Relaxed structures from a DFT study of Zr on Ge's site in GeSe2 (I-42d)

They can include metastable forms and reference structures, such as a clean host or a free molecule. Learned potentials proposed many of the starting structures, and made any amorphous part.

A periodic cell (Ge31Se64Zr, charge -2), relaxed in r2SCAN+rVV10:
96
Lattice="0 -11.5864 -9.6418 -11.5864 0 -9.6418 11.5864 0 -9.6418" pbc="T T T"
Se -1.432 -10.144 -25.429
Ge -2.873 -8.754 -24.166
Se -4.309 -10.199 -22.946
Se 1.461 -10.151 -22.924
Se -1.491 -7.338 -22.882
Se -7.11 -10.157 -20.559
Se -1.522 -4.397 -20.61
Se -1.418 -10.177 -20.498
Se 4.317 -10.176 -20.489
Se 1.43 -7.219 -20.532
Se -4.336 -7.319 -20.399
Ge -0.06 -5.79 -19.361
Ge -5.79 -5.835 -19.276
Ge 5.795 -5.781 -19.258
Se -10.144 -10.082 -18.204
Se 1.455 -10.133 -18.095
Se -7.248 -7.262 -18.064
Se -1.432 -7.269 -18.109
Se 4.324 -7.242 -18.092
Se 1.392 -4.387 -18.12
Se -4.337 -4.345 -18.13
Se -1.532 -1.592 -18.111
Se -4.325 -10.164 -18.036
Se 7.143 -10.203 -18.018
Ge -5.789 -8.705 -16.879
Ge 0.031 -8.683 -16.878
Ge 5.719 -8.719 -16.864
Ge -5.776 -2.928 -16.9
Ge -0.047 -2.933 -16.91
Se -1.451 -10.095 -15.692
Se 7.219 -7.316 -15.692
Se -4.339 -7.218 -15.736
Se -7.234 -4.356 -15.7
Se 4.297 -4.327 -15.747
Se -4.324 -1.503 -15.68
Se 1.429 -1.483 -15.739
Se -7.209 -10.138 -15.638
Se 4.28 -10.133 -15.631
Se 1.45 -7.258 -15.624
Se -10.157 -7.25 -15.61
Se -1.397 -4.397 -15.611
Ge -8.681 -8.69 -14.472
Ge -2.905 -8.645 -14.499
Ge -2.877 -2.942 -14.474
Ge 2.89 -2.891 -14.507
Ge 2.878 -8.697 -14.366
Ge 8.749 -2.808 -14.009
Se 7.148 -4.64 -13.451
Se -4.301 -10.167 -13.382
Se -7.143 -1.405 -13.426
Se -1.462 -7.222 -13.275
Se 4.343 -7.184 -13.27
Se -10.096 -4.332 -13.288
Se 1.466 -4.32 -13.255
Se -1.448 -1.47 -13.285
Se 4.323 -1.449 -13.282
Se -7.244 -7.264 -13.231
Se -4.319 -4.354 -13.231
Se 1.466 -10.191 -13.141
Ge 8.576 -5.885 -12.117
Ge -8.68 -5.782 -12.063
Ge -8.554 -0.067 -12.06
Ge -2.871 -0.026 -12.059
Ge 2.876 -0.02 -12.065
Ge -2.892 -5.811 -12.016
Ge 2.901 -5.763 -12.04
Ge -2.795 -11.24 -11.872
Se 7.29 -1.323 -10.98
Se -4.354 -7.237 -10.814
Se 1.443 -7.196 -10.838
Se -7.263 -4.351 -10.812
Se -1.455 -4.353 -10.828
Se 4.342 -4.366 -10.793
Se -4.291 -1.457 -10.822
Se 1.449 -1.452 -10.826
Se -9.674 -1.541 -10.652
Se -1.841 -9.726 -10.361
Ge 5.781 -0.049 -9.681
Ge 0.034 -5.739 -9.598
Ge -5.75 -0.017 -9.626
Ge -0.006 -0.031 -9.602
Se -7.173 -1.49 -8.453
Se 4.351 -1.488 -8.451
Se -4.333 -4.4 -8.379
Se 1.45 -4.245 -8.445
Se -1.443 -1.428 -8.357
Se -1.389 -7.102 -8.304
Ge 0.071 -8.689 -7.292
Ge -5.716 -2.873 -7.171
Ge -0.063 -2.949 -7.128
Se -1.531 -4.296 -5.954
Se 1.449 -1.472 -6.021
Se -4.359 -1.517 -5.887
Ge 2.936 -2.884 -4.846
Se -0.876 -0.825 -2.841
Zr -0.136 -0.062 -0.361

A periodic cell (Ge31Se64Zr, charge -3, atomic moments summing to 0.7 μB), relaxed in r2SCAN+rVV10:
96
Lattice="0 -11.5864 -9.6418 -11.5864 0 -9.6418 11.5864 0 -9.6418" pbc="T T T"
Se -1.456 -10.161 -25.449
Ge -2.884 -8.763 -24.174
Se -4.316 -10.189 -22.922
Se 1.421 -10.142 -22.936
Se -1.501 -7.349 -22.878
Ge 2.846 -11.58 -21.707
Ge 2.882 -5.795 -21.668
Ge 8.618 -11.325 -21.533
Se -7.166 -10.242 -20.556
Se -1.536 -4.434 -20.57
Se -1.428 -10.167 -20.461
Se 4.253 -10.141 -20.464
Se 1.417 -7.245 -20.501
Se -4.357 -7.315 -20.345
Ge -5.713 -11.571 -19.258
Ge -5.8 -5.791 -19.257
Ge -0.087 -5.838 -19.311
Ge 5.786 -5.802 -19.245
Se -10.182 -10.089 -18.268
Se -1.427 -1.528 -18.282
Se 7.107 -10.151 -18.06
Se -7.25 -7.259 -18.077
Se -1.455 -7.343 -18.104
Se 1.365 -4.467 -18.053
Se -4.35 -4.321 -18.082
Se -4.305 -10.136 -18.002
Se 1.446 -10.149 -18.01
Se 4.318 -7.211 -18.032
Ge -0.059 -2.879 -16.993
Ge -5.798 -8.684 -16.87
Ge 5.676 -8.738 -16.799
Ge 0.065 -8.632 -16.789
Se 1.426 -1.439 -15.801
Se -7.263 -10.111 -15.669
Se 7.265 -7.316 -15.737
Se -4.354 -7.22 -15.694
Se -7.243 -4.366 -15.699
Se 4.31 -4.279 -15.74
Se -4.344 -1.468 -15.661
Se -1.419 -10.089 -15.626
Se -10.227 -7.267 -15.639
Se 1.496 -7.226 -15.626
Se -1.388 -4.328 -15.637
Se 4.288 -10.055 -15.491
Ge -8.728 -8.673 -14.484
Ge -2.917 -8.665 -14.472
Ge -8.677 -2.926 -14.469
Ge -2.877 -2.912 -14.482
Ge 2.863 -2.837 -14.537
Ge 8.76 -2.945 -14.061
Ge 2.83 -8.661 -14.034
Se -4.397 -10.139 -13.391
Se 4.484 -6.925 -13.378
Se 7.105 -4.653 -13.363
Se -7.206 -1.448 -13.384
Se -1.471 -7.206 -13.289
Se -10.126 -4.378 -13.282
Se -1.435 -1.449 -13.29
Se 4.297 -1.402 -13.3
Se -7.281 -7.262 -13.234
Se -4.322 -4.318 -13.226
Se 1.482 -4.243 -13.231
Se 1.161 -10.587 -12.661
Ge 8.571 -5.924 -12.075
Ge 3.01 -5.675 -12.084
Ge -2.857 -0.013 -12.054
Ge -2.896 -5.794 -12.032
Ge -8.644 -0.282 -11.877
Se 1.525 -7.169 -10.942
Se -1.429 -4.353 -10.857
Se 7.139 -1.354 -10.92
Se -4.342 -7.23 -10.814
Se -7.259 -4.363 -10.805
Se -4.271 -1.445 -10.81
Se 1.418 -1.43 -10.833
Se 4.337 -4.276 -10.705
Se -1.912 -9.802 -10.481
Se -9.686 -1.808 -10.458
Ge 0.079 -5.767 -9.678
Ge 0 -0.006 -9.562
Ge 5.696 -0.013 -9.626
Se 1.452 -4.261 -8.473
Se -1.382 -7.136 -8.424
Se -4.332 -4.386 -8.398
Se -7.12 -1.433 -8.401
Se -1.449 -1.449 -8.368
Se 4.293 -1.444 -8.359
Ge 0.034 -8.724 -7.351
Ge -0.064 -2.97 -7.157
Ge -5.687 -2.862 -7.16
Ge 5.787 -2.896 -7.229
Se -1.49 -4.383 -5.989
Se 1.407 -1.509 -5.984
Se -4.288 -1.544 -5.855
Se -1.208 -1.047 -3.045
Zr -0.003 -0.01 -0.68

A periodic cell (Ge31Se64Zr, charge -1, atomic moments summing to 0.7 μB), relaxed in r2SCAN+rVV10:
96
Lattice="0 -11.5864 -9.6418 -11.5864 0 -9.6418 11.5864 0 -9.6418" pbc="T T T"
Zr -0.15 -11.377 -28.479
Se -0.968 -10.427 -25.944
Ge -2.808 -8.884 -24.32
Se -1.459 -7.306 -23.02
Se -4.34 -10.165 -22.925
Se 1.491 -10.106 -22.909
Ge -2.855 -5.886 -21.779
Ge 2.892 -11.584 -21.706
Ge 8.654 -11.554 -21.686
Ge 2.916 -5.785 -21.652
Se -7.111 -10.178 -20.596
Se -4.353 -7.267 -20.552
Se -1.439 -10.166 -20.533
Se 4.331 -10.169 -20.462
Se 1.461 -7.255 -20.499
Se -1.455 -4.428 -20.522
Ge -0.007 -5.842 -19.292
Ge 5.799 -5.803 -19.244
Se -9.731 -9.798 -18.391
Se -1.536 -1.87 -18.183
Se 1.433 -10.154 -18.077
Se -4.329 -10.124 -18.073
Se -1.454 -7.292 -18.1
Se -7.209 -7.218 -18.116
Se 4.327 -7.248 -18.079
Se -4.33 -4.346 -18.109
Se 7.192 -10.146 -18.043
Se 1.426 -4.456 -18.015
Ge -11.225 -8.637 -17.019
Ge -5.783 -8.669 -16.896
Ge -0.014 -8.714 -16.869
Ge -5.787 -2.939 -16.872
Ge 5.751 -8.686 -16.845
Ge -0.063 -3.053 -16.817
Se 4.302 -10.15 -15.667
Se -4.33 -7.237 -15.691
Se -7.256 -4.358 -15.669
Se 4.358 -4.304 -15.696
Se 1.361 -1.475 -15.729
Se -7.201 -10.091 -15.639
Se -1.458 -10.139 -15.646
Se 1.432 -7.286 -15.65
Se 7.214 -7.303 -15.643
Se -4.341 -1.52 -15.649
Se -10.086 -7.174 -15.535
Se -1.415 -4.47 -15.483
Ge -2.927 -8.701 -14.46
Ge 2.898 -2.846 -14.534
Ge 2.869 -8.73 -14.432
Ge -8.62 -8.642 -14.419
Ge -2.898 -2.957 -14.432
Ge -8.664 -2.899 -14.428
Se -4.387 -10.184 -13.331
Se 4.341 -7.239 -13.308
Se 7.295 -4.362 -13.276
Se 1.497 -4.3 -13.301
Se -1.471 -1.439 -13.298
Se 4.333 -1.412 -13.311
Se 1.455 -10.138 -13.166
Se -1.482 -7.271 -13.241
Se -7.19 -7.234 -13.163
Se -4.356 -4.357 -13.192
Se -10.107 -4.342 -13.224
Se -7.257 -1.424 -13.243
Ge 2.943 -5.747 -12.11
Ge -2.921 -0.011 -12.081
Ge -2.894 -5.807 -12.017
Ge -8.714 -0.041 -11.959
Se 1.461 -7.146 -10.925
Se -1.444 -4.322 -10.872
Se 4.395 -4.339 -10.88
Se 1.451 -1.441 -10.864
Se 7.215 -1.437 -10.86
Se -1.618 -10.049 -10.815
Se -4.292 -7.241 -10.754
Se -7.242 -4.349 -10.782
Se -4.275 -1.467 -10.788
Se -10.168 -1.331 -10.657
Ge 5.837 -5.8 -9.686
Ge 0.048 -5.715 -9.669
Ge -0.005 -0.002 -9.659
Ge -5.743 -0.004 -9.646
Ge 5.781 -0.022 -9.617
Se 1.494 -4.274 -8.467
Se -1.262 -7.199 -8.394
Se -4.334 -4.357 -8.414
Se -1.421 -1.452 -8.431
Se 4.352 -1.481 -8.416
Se -7.202 -1.414 -8.418
Ge -5.756 -2.877 -7.236
Ge 0.039 -2.876 -7.223
Se -1.406 -4.319 -6.019
Se -4.31 -1.454 -6.015
Se 1.471 -1.455 -5.987
Ge -2.855 -2.886 -4.802
Se -1.454 -1.428 -3.562

A periodic cell (Ge31Se64Zr, charge -2), relaxed in r2SCAN+rVV10:
96
Lattice="0 -11.5864 -9.6418 -11.5864 0 -9.6418 11.5864 0 -9.6418" pbc="T T T"
Zr -0.058 -11.439 -28.611
Se -0.843 -10.726 -26.157
Se -1.501 -7.215 -22.983
Se -4.3 -10.055 -22.896
Se 1.491 -10.13 -22.868
Ge -2.941 -11.533 -21.751
Ge 8.647 -11.543 -21.675
Ge -2.863 -5.854 -21.721
Ge 2.89 -5.8 -21.66
Se -7.091 -10.2 -20.611
Se -1.422 -10.148 -20.529
Se -4.388 -7.24 -20.519
Se 1.428 -7.249 -20.496
Se 4.326 -10.151 -20.436
Se -1.489 -4.391 -20.434
Ge -0.012 -11.577 -19.291
Ge -5.772 -5.786 -19.284
Ge -0.015 -5.82 -19.269
Ge 5.764 -5.799 -19.254
Ge 5.803 -11.54 -19.199
Se -9.705 -9.768 -18.537
Se -1.505 -1.896 -18.229
Se -4.342 -10.122 -18.075
Se -1.45 -7.286 -18.076
Se 4.302 -7.26 -18.113
Se -7.232 -7.218 -18.086
Se -4.339 -4.324 -18.084
Se 1.426 -10.16 -18.041
Se 7.209 -10.09 -17.961
Se 1.445 -4.474 -17.98
Ge -11.233 -8.799 -17.048
Ge -5.805 -8.685 -16.889
Ge -0.014 -8.707 -16.841
Ge 5.75 -8.602 -16.782
Ge -0.042 -3.031 -16.824
Ge -5.775 -2.905 -16.841
Se 4.276 -10.108 -15.667
Se -4.355 -7.25 -15.676
Se -7.254 -4.348 -15.676
Se 4.374 -4.321 -15.667
Se 1.407 -1.465 -15.731
Se -7.227 -10.114 -15.643
Se -1.463 -10.135 -15.625
Se 1.407 -7.277 -15.598
Se -4.317 -1.49 -15.626
Se -10.168 -7.279 -15.537
Se 7.038 -7.199 -15.469
Se -1.398 -4.441 -15.477
Ge 8.837 -8.809 -14.813
Ge 2.899 -2.863 -14.518
Ge -8.645 -8.67 -14.414
Ge -2.938 -8.699 -14.445
Ge 2.865 -8.714 -14.392
Ge -8.676 -2.913 -14.43
Ge -2.871 -2.928 -14.413
Ge 8.703 -2.898 -14.407
Se -4.4 -10.178 -13.318
Se -10.126 -4.375 -13.257
Se 1.473 -4.28 -13.269
Se -7.224 -1.44 -13.303
Se -1.461 -1.429 -13.251
Se 4.34 -1.437 -13.276
Se -1.5 -7.255 -13.233
Se -7.215 -7.249 -13.169
Se 4.309 -7.209 -13.242
Se -4.35 -4.336 -13.198
Se 7.264 -4.299 -13.17
Se 1.472 -10.156 -13.137
Ge 2.896 -5.726 -12.055
Ge -2.918 -5.801 -12.008
Ge -8.665 -0.077 -11.986
Ge 2.907 -0.015 -12.031
Se -1.597 -10.046 -10.854
Se 1.413 -7.144 -10.899
Se -4.334 -7.238 -10.775
Se -7.257 -4.348 -10.822
Se -1.469 -4.349 -10.822
Se 4.354 -4.324 -10.817
Se -4.241 -1.451 -10.794
Se 1.463 -1.445 -10.815
Se 7.203 -1.397 -10.814
Se -10.06 -1.449 -10.722
Ge -5.732 -0.023 -9.656
Ge -0.021 -5.776 -9.598
Se -4.357 -4.348 -8.446
Se 1.436 -4.311 -8.429
Se -7.2 -1.422 -8.421
Se -1.435 -1.446 -8.428
Se 4.371 -1.433 -8.377
Se -1.301 -7.288 -8.323
Ge -5.766 -2.888 -7.232
Ge -0.003 -2.883 -7.201
Se -1.438 -4.329 -5.992
Se -4.311 -1.469 -6.016
Se 1.448 -1.467 -5.978
Se -1.473 -1.431 -3.546

A periodic cell (Ge15Se32Zr, charge -3, atomic moments summing to 0.6 μB), relaxed in r2SCAN+rVV10:
48
Lattice="-11.5864 0 0 0 -11.5864 0 -5.7932 -5.7932 9.6418" pbc="T T T"
Ge -5.804 -11.561 0.002
Ge -5.771 -5.716 0.062
Se -10.026 -10.034 1.014
Se -1.405 -1.485 0.995
Se -1.389 -7.215 1.147
Se -4.425 -10.032 1.184
Se -7.273 -7.183 1.197
Se -10.188 -4.453 1.248
Se -4.298 -4.325 1.293
Se -7.114 -1.406 1.361
Ge -11.726 -2.913 2.339
Ge -11.456 -8.665 2.353
Ge -5.894 -8.662 2.434
Ge -5.617 -2.788 2.577
Se -10.122 -13.056 3.413
Se -13.066 -10.122 3.422
Se -4.342 -7.249 3.534
Se -7.186 -4.268 3.631
Se -7.283 -10.062 3.738
Se -4.181 -12.995 3.762
Se -10.154 -7.164 3.776
Se -13.028 -4.211 3.764
Ge -2.851 -8.707 4.694
Ge -8.749 -2.861 4.741
Ge -8.721 -8.595 4.97
Ge -14.439 -14.469 5.34
Se -13.038 -7.178 5.806
Se -12.818 -12.65 5.932
Se -10.234 -4.306 5.871
Se -7.318 -13.003 5.965
Se -10.191 -10.152 6.039
Se -4.271 -10.065 6.003
Se -7.239 -7.12 6.158
Se -4.838 -4.977 6.664
Ge -8.73 -11.585 7.233
Ge -14.331 -11.442 7.21
Ge -8.78 -5.611 7.245
Ge -14.54 -6.159 7.377
Se -13.07 -16.067 8.318
Se -15.843 -12.974 8.266
Se -7.204 -10.152 8.348
Se -10.191 -7.18 8.368
Se -7.646 -15.726 8.635
Se -10.104 -12.997 8.553
Se -13.041 -10.015 8.624
Se -15.476 -7.7 8.839
Zr -5.617 -5.738 9.162
Ge -5.75 -11.614 9.554

A periodic cell (Ge15Se32Zr, charge -1, atomic moments summing to 0.7 μB), relaxed in r2SCAN+rVV10:
48
Lattice="-11.5864 0 0 0 -11.5864 0 -5.7932 -5.7932 9.6418" pbc="T T T"
Ge -5.775 -11.564 0.033
Zr -0.008 -0.01 0.008
Se -10.015 -9.994 1.215
Se -7.229 -7.248 1.204
Se -1.429 -7.202 1.227
Se -10.186 -4.379 1.201
Se -4.355 -4.327 1.178
Se -1.592 -1.612 1.25
Se -7.223 -1.428 1.234
Se -4.334 -10.149 1.273
Ge -5.783 -8.677 2.434
Ge -11.489 -8.602 2.427
Ge -11.701 -3.004 2.419
Ge -5.8 -2.908 2.42
Se -10.208 -13.078 3.512
Se -12.975 -10.113 3.547
Se -4.314 -7.247 3.618
Se -7.269 -4.35 3.595
Se -4.378 -13.091 3.69
Se -7.214 -10.087 3.689
Se -10.099 -7.147 3.727
Se -13.084 -4.448 3.713
Ge -14.42 -8.706 4.779
Ge -8.735 -2.878 4.755
Ge -8.672 -8.63 4.869
Ge -14.501 -2.956 4.868
Se -7.295 -13.001 5.936
Se -12.927 -7.272 5.897
Se -10.213 -4.279 5.941
Se -13.04 -13.053 6.013
Se -4.297 -10.163 5.963
Se -10.137 -10.102 6.031
Se -7.265 -7.174 6.097
Se -4.301 -4.404 6.122
Ge -14.48 -11.603 7.21
Ge -8.71 -11.585 7.205
Ge -14.363 -5.888 7.229
Ge -8.762 -5.68 7.21
Se -12.984 -15.937 8.441
Se -7.389 -15.793 8.412
Se -15.953 -13.047 8.379
Se -10.141 -13.031 8.432
Se -13.054 -10.16 8.444
Se -7.234 -10.158 8.389
Se -15.79 -7.353 8.393
Se -10.163 -7.188 8.408
Ge -11.586 -11.59 9.637
Ge -5.801 -11.605 9.604

A periodic cell (Ge15Se32Zr, charge -1, atomic moments summing to 0.7 μB), relaxed in r2SCAN+rVV10:
48
Lattice="-11.5864 0 0 0 -11.5864 0 -5.7932 -5.7932 9.6418" pbc="T T T"
Ge -5.77 -11.562 0.026
Ge -5.794 -5.814 0.033
Se -10.249 -10.199 0.972
Se -10.183 -4.328 1.146
Se -1.601 -1.572 1.138
Se -7.242 -7.253 1.241
Se -4.332 -4.331 1.184
Se -4.36 -10.14 1.282
Se -1.414 -7.174 1.276
Se -7.185 -1.42 1.268
Ge -11.491 -8.722 2.308
Ge -11.665 -2.901 2.336
Ge -5.755 -2.906 2.432
Ge -5.835 -8.725 2.473
Se -10.168 -13.016 3.446
Se -12.996 -10.134 3.513
Se -10.09 -7.304 3.58
Se -4.351 -7.277 3.63
Se -13.024 -4.348 3.647
Se -7.27 -4.324 3.571
Se -4.36 -13.075 3.717
Se -7.248 -10.142 3.694
Ge -8.758 -2.86 4.712
Ge -14.394 -8.694 4.764
Ge -14.458 -14.505 4.88
Ge -8.607 -8.622 5.003
Se -12.88 -7.232 5.847
Se -10.19 -4.36 5.83
Se -7.316 -13.039 5.945
Se -10.183 -10.192 5.989
Se -4.273 -10.122 5.983
Se -13.007 -13.035 6.053
Se -4.272 -4.446 6.068
Se -6.933 -6.803 6.561
Ge -14.463 -11.574 7.226
Ge -8.767 -11.627 7.19
Ge -14.301 -5.874 7.178
Ge -8.718 -5.488 7.312
Se -7.258 -10.195 8.338
Se -10.149 -7.112 8.347
Se -12.963 -15.93 8.404
Se -15.938 -13.021 8.389
Se -10.136 -13.056 8.499
Se -13.041 -10.157 8.487
Se -15.474 -7.368 8.531
Se -7.604 -15.555 8.698
Zr -5.999 -5.968 9.131
Ge -5.814 -11.592 9.598

A periodic cell (Ge15Se32Zr, charge +2), relaxed in HSE06:
48
Lattice="-11.5864 0 0 0 -11.5864 0 -5.7932 -5.7932 9.6418" pbc="T T T"
Ge -11.598 -5.798 0.062
Ge -5.772 -11.577 0.155
Ge -5.795 -5.796 0.174
Se -0.924 -0.768 0.826
Se -10.722 -10.794 0.863
Se -10.199 -4.291 1.241
Se -7.222 -7.277 1.348
Se -1.43 -7.297 1.252
Se -4.358 -4.327 1.342
Se -7.224 -1.41 1.343
Se -4.332 -10.161 1.365
Ge -11.547 -2.622 2.239
Ge -11.672 -8.938 2.282
Ge -5.755 -8.696 2.533
Ge -5.816 -2.885 2.516
Se -10.019 -7.572 3.343
Se -13.139 -4.007 3.366
Se -10.1 -12.899 3.552
Se -13.029 -10.26 3.663
Se -4.279 -7.294 3.72
Se -7.282 -4.287 3.713
Se -4.509 -12.958 3.815
Se -7.047 -10.199 3.861
Ge -8.825 -14.445 4.796
Ge -14.47 -14.273 4.817
Ge -8.714 -8.897 4.811
Ge -14.375 -8.731 4.867
Se -10.393 -4.355 5.737
Se -12.77 -7.237 5.781
Se -7.412 -13.04 6.063
Se -4.217 -10.183 6.087
Se -7.433 -7.016 6.088
Se -4.136 -4.572 6.078
Se -13.007 -13.134 6.22
Se -10.176 -10.057 6.201
Ge -14.133 -5.987 7.216
Ge -9.004 -5.561 7.202
Ge -8.767 -11.594 7.345
Ge -14.421 -11.595 7.365
Zr -5.791 -5.788 7.82
Se -7.629 -15.705 8.43
Se -15.514 -7.438 8.422
Se -13 -15.986 8.537
Se -15.92 -13.013 8.529
Se -7.251 -10.177 8.493
Se -10.121 -7.152 8.53
Se -10.163 -13.016 8.587
Se -13.006 -10.165 8.583

A periodic cell (Ge15Se32Zr), relaxed in HSE06:
48
Lattice="-11.5864 0 0 0 -11.5864 0 -5.7932 -5.7932 9.6418" pbc="T T T"
Ge -5.787 -11.579 0.027
Ge -5.793 -5.794 0.003
Zr -11.587 -0.014 0.017
Se -10.05 -9.982 1.235
Se -7.223 -7.252 1.192
Se -1.416 -7.235 1.205
Se -10.193 -4.372 1.208
Se -4.369 -4.333 1.192
Se -1.561 -1.616 1.222
Se -7.212 -1.443 1.224
Se -4.372 -10.147 1.254
Ge -5.792 -8.669 2.425
Ge -11.533 -8.614 2.434
Ge -11.661 -2.981 2.425
Ge -5.794 -2.904 2.416
Se -10.196 -13.085 3.541
Se -12.972 -10.097 3.579
Se -4.306 -7.268 3.605
Se -7.264 -4.316 3.601
Se -4.37 -13.089 3.673
Se -7.21 -10.076 3.681
Se -10.131 -7.201 3.689
Se -13.069 -4.397 3.678
Ge -14.437 -8.696 4.799
Ge -8.72 -2.876 4.778
Ge -8.677 -8.648 4.856
Ge -2.914 -2.937 4.85
Se -13.06 -13.068 6.028
Se -7.296 -13.003 5.957
Se -4.291 -10.16 5.965
Se -10.12 -10.107 6.026
Se -12.976 -7.255 5.967
Se -10.182 -4.3 5.956
Se -7.283 -7.182 6.08
Se -4.315 -4.399 6.075
Ge -14.472 -11.592 7.209
Ge -8.709 -11.584 7.206
Ge -14.405 -5.843 7.198
Ge -8.756 -5.711 7.201
Se -13.009 -15.975 8.424
Se -7.362 -15.839 8.402
Se -15.937 -13.012 8.391
Se -10.128 -13.005 8.444
Se -13.044 -10.174 8.443
Se -7.236 -10.18 8.399
Se -15.754 -7.32 8.425
Se -10.142 -7.178 8.422
Ge -5.796 -11.601 9.611

A periodic cell (Ge15Se32Zr, charge -1, net moment 1 μB), relaxed in HSE06:
48
Lattice="-11.5864 0 0 0 -11.5864 0 -5.7932 -5.7932 9.6418" pbc="T T T"
Ge -5.796 -11.569 0.046
Zr -11.776 -11.369 0.506
Se -9.776 -9.802 0.957
Se -1.55 -1.871 1.141
Se -7.244 -7.24 1.162
Se -10.154 -4.407 1.238
Se -4.384 -4.336 1.15
Se -7.225 -1.444 1.238
Se -4.403 -10.127 1.295
Se -1.291 -7.253 1.258
Ge -11.27 -8.656 2.319
Ge -5.821 -8.624 2.445
Ge -5.79 -2.913 2.404
Ge -11.673 -3.086 2.474
Se -12.607 -10.421 3.04
Se -10.235 -13.134 3.574
Se -4.367 -7.235 3.639
Se -7.25 -4.348 3.578
Se -4.335 -13.137 3.661
Se -7.243 -10.034 3.701
Se -10.18 -7.198 3.825
Se -13.038 -4.496 3.792
Ge -2.813 -8.784 4.654
Ge -8.705 -2.915 4.769
Ge -8.666 -8.617 4.929
Ge -14.494 -2.994 4.882
Se -7.292 -13.022 5.935
Se -4.333 -10.143 5.941
Se -13.076 -13.035 5.986
Se -10.117 -4.351 5.989
Se -10.103 -10.114 6.072
Se -13.123 -7.265 6.065
Se -7.236 -7.214 6.177
Se -4.332 -4.366 6.158
Ge -14.514 -11.564 7.154
Ge -8.697 -11.622 7.219
Ge -8.691 -5.722 7.299
Ge -14.52 -5.877 7.352
Se -12.96 -15.977 8.384
Se -15.93 -13.003 8.364
Se -13.047 -10.17 8.39
Se -7.221 -10.198 8.383
Se -7.385 -15.798 8.51
Se -10.123 -13.032 8.464
Se -10.112 -7.181 8.495
Se -15.994 -7.097 8.695
Ge -17.354 -11.597 9.61
Ge -11.609 -11.588 9.61

A periodic cell (Ge15Se32Zr, charge -2), relaxed in HSE06:
48
Lattice="-11.5864 0 0 0 -11.5864 0 -5.7932 -5.7932 9.6418" pbc="T T T"
Ge -5.813 -5.896 0.053
Se -10.197 -10.119 0.94
Se -10.215 -4.364 1.047
Se -1.563 -1.594 1.137
Se -1.424 -7.202 1.21
Se -4.334 -4.408 1.173
Se -7.114 -1.497 1.192
Se -4.425 -10.168 1.279
Se -7.269 -7.282 1.291
Ge -11.488 -8.702 2.286
Ge -11.65 -2.96 2.294
Ge -5.708 -2.944 2.411
Ge -5.938 -8.822 2.533
Se -10.128 -13.109 3.388
Se -13.011 -10.138 3.44
Se -7.234 -4.348 3.527
Se -10.15 -7.377 3.629
Se -4.361 -7.359 3.562
Se -4.322 -13.134 3.717
Se -12.964 -4.377 3.665
Se -7.349 -10.126 3.796
Ge -14.401 -8.726 4.714
Ge -8.725 -2.919 4.689
Ge -14.414 -2.963 4.888
Ge -8.74 -8.62 5.272
Se -10.307 -10.492 5.826
Se -12.916 -7.25 5.807
Se -10.079 -4.473 5.81
Se -7.35 -13.133 6.002
Se -12.993 -13.035 6.024
Se -4.245 -10.158 5.951
Se -4.252 -4.455 6.074
Se -6.648 -6.654 6.723
Ge -8.856 -11.702 7.163
Ge -14.451 -11.596 7.21
Ge -14.318 -5.927 7.18
Ge -8.575 -5.51 7.332
Se -15.957 -13.037 8.327
Se -7.313 -10.238 8.251
Se -10.066 -7.148 8.254
Se -12.916 -16.017 8.355
Se -13.045 -10.219 8.515
Se -10.125 -13.133 8.571
Se -15.46 -7.373 8.594
Se -7.665 -15.593 8.864
Zr -5.956 -5.916 9.201
Ge -5.859 -11.617 9.516
Ge -11.497 -5.842 9.604

A periodic cell (Ge15Se32Zr, charge -3, net moment 1 μB), relaxed in HSE06:
48
Lattice="-11.5864 0 0 0 -11.5864 0 -5.7932 -5.7932 9.6418" pbc="T T T"
Ge -5.783 -11.551 0.055
Ge -5.807 -5.757 0.094
Se -10.227 -10.065 0.886
Se -1.422 -1.47 0.902
Se -1.416 -7.18 1.08
Se -10.218 -4.406 1.061
Se -4.426 -10.067 1.28
Se -7.264 -7.2 1.283
Se -4.338 -4.326 1.278
Se -7.133 -1.425 1.328
Ge -11.522 -8.667 2.21
Ge -11.713 -2.91 2.194
Ge -5.899 -8.691 2.526
Ge -5.666 -2.817 2.551
Se -10.132 -13.089 3.293
Se -13.032 -10.073 3.401
Se -4.319 -7.237 3.542
Se -10.204 -7.325 3.594
Se -7.223 -4.279 3.6
Se -13.002 -4.187 3.645
Se -4.25 -13.03 3.768
Se -7.279 -10.046 3.803
Ge -14.377 -8.632 4.698
Ge -8.814 -2.89 4.67
Ge -14.411 -14.474 5.223
Ge -8.786 -8.61 5.156
Se -12.967 -7.119 5.824
Se -10.236 -4.406 5.776
Se -12.836 -12.654 5.877
Se -10.352 -10.395 5.874
Se -7.426 -13.077 5.96
Se -4.203 -10.017 5.978
Se -7.026 -6.825 6.485
Se -4.646 -4.809 6.551
Ge -8.875 -11.645 7.169
Ge -14.331 -11.449 7.178
Ge -8.765 -5.498 7.291
Ge -14.437 -6.041 7.36
Se -15.872 -12.958 8.197
Se -7.301 -10.199 8.221
Se -13.016 -16.011 8.4
Se -10.167 -7.095 8.364
Se -10.144 -13.031 8.612
Se -13.064 -10.067 8.627
Se -7.721 -15.584 8.717
Se -15.465 -7.548 8.799
Zr -5.815 -5.793 8.85
Ge -5.804 -11.596 9.432
